Monoclinic MnIr5 from first principles

The starting structure is a calculated one from the Alexandria database (agm005546087).

Method
The geometry is from PBEsol (GPAW, 550 eV cutoff) under symmetry constraints. Single-point runs followed with r2SCAN (VASP) and TASK (VASP). Values from the machine-learned potential PET-OMat-S follow a separate relaxation.

Computing times, on virtual CPUs of a shared Intel Xeon server
Method | k-points | One run
PBEsol (GPAW) | 7×13×5 | 7.7 min on 8 CPUs
r2SCAN (VASP) | 7×13×5 | not given
TASK (VASP) | 7×13×5 | not given
PET-OMat-S | n/a | under 1 s on 1 CPU
PBEsol+DMFT (w2dynamics) | 14×8×6 | not given
One run is the wall time to compute the 6-atom cell from scratch, at fixed geometry with those k-points, plus any analysis of its bands, orbitals and charges, which differs between methods. DMFT's k-points and times are for primitive cells, which can have fewer atoms, and one run covers its bands and all the iterations of its loop.

The formation energy's elemental references include antiferromagnetic fcc Mn. TASK is a meta-GGA for band gaps, whose exchange depends strongly on the kinetic energy density, with LDA correlation. The density of states is a broadened average over interpolated bands, and can be 20% or more from the value at the Fermi level itself. The spins were started parallel, and another order may lie lower.

Properties
Property | Method and value
Formation energy (eV/atom) | PBEsol gives −0.067, PET-OMat-S gives −0.095
Spin moment per atom (μB) | PBEsol gives 0.30, r2SCAN gives 0.49, TASK gives 0.56
Volume per atom (Å³) | PBEsol gives 13.63, PET-OMat-S gives 14.23
Bulk modulus (GPa) | PET-OMat-S gives 233
Density of states within 0.4 eV of E_F (states/eV per atom) | PBEsol gives 0.97, r2SCAN gives 0.83, TASK gives 0.79

It has no band gap in PBEsol, and the states at the Fermi level are mainly Ir d and Mn d. Dynamical mean-field theory (PBEsol+DMFT in w2dynamics; U = 6 eV and J = 0.76 eV on Mn d) describes the paramagnet at 600 K. Such results depend on U and J. The paramagnet is a bad metal, in which d electrons of Mn scatter too strongly to form quasiparticles, so it has no mass enhancement. It has unscreened d moments of up to 2.3 μB.

Stability
At 0 K, PET-OMat-S finds no imaginary vibration in a supercell of 48 atoms.

Structure
The crystal is monoclinic (P2/m). Its primitive cell in fractional coordinates:
a, b, c = 4.638, 2.691, 6.553 Å; α, β, γ = 90°, 90.28°, 90°
Mn 0 0 0
Ir 0.5 0.5 0
Ir 0.3322 0 0.6702
Ir 0.6678 0 0.3298
Ir 0.1625 0.5 0.3248
Ir 0.8375 0.5 0.6752